Computed properties of HfZr3N4 (R-3m)

This crystal was derived from HfTi3N4 (R-3m; itself made from TiN by substitution) by replacing Ti by Zr.

Method
The geometry is from PBEsol (VASP, 520 eV cutoff) under symmetry constraints. Values from the machine-learned potential PET-MAD-S 1.6 follow a separate relaxation.

Computing times, on virtual CPUs of a shared server
Method | k-points | One run
PBEsol (VASP) | 14×14×14 | 2.4 min on 6 CPUs
PET-MAD-S 1.6 | n/a | under 1 s on 1 CPU
One run is the wall time to compute the 8-atom cell from scratch, at fixed geometry with those k-points, plus any analysis of its bands, orbitals and charges, which differs between methods.

The density of states is a broadened average over interpolated bands, and can be 20% or more from the value at the Fermi level itself.

Properties
Property | PBEsol | PET-MAD-S 1.6
Formation energy (eV/atom) | −1.976 | −1.966
Volume per atom (Å³) | 11.69 | 12.04
Bulk modulus (GPa) | n/a | 211
Density of states at E_F (states/eV per atom) | 0.32 | n/a

It has no band gap in PBEsol, and the states at the Fermi level are mainly Zr d.

Stability
At 0 K, PET-MAD-S 1.6 finds no imaginary vibration in a supercell of 32 atoms.

Structure
The crystal is trigonal (R-3m). Its primitive cell in POSCAR format:
HfZr3N4
1.0
-1.6039 2.778 0
1.6039 2.778 0
0 1.852 -10.4946
N Zr Hf
4 3 1
Direct
0.6268 0.6268 0.1195
0.8751 0.8751 0.3748
0.1249 0.1249 0.6252
0.3732 0.3732 0.8805
0.2502 0.2502 0.2495
0.5 0.5 0.5
0.7498 0.7498 0.7505
0 0 0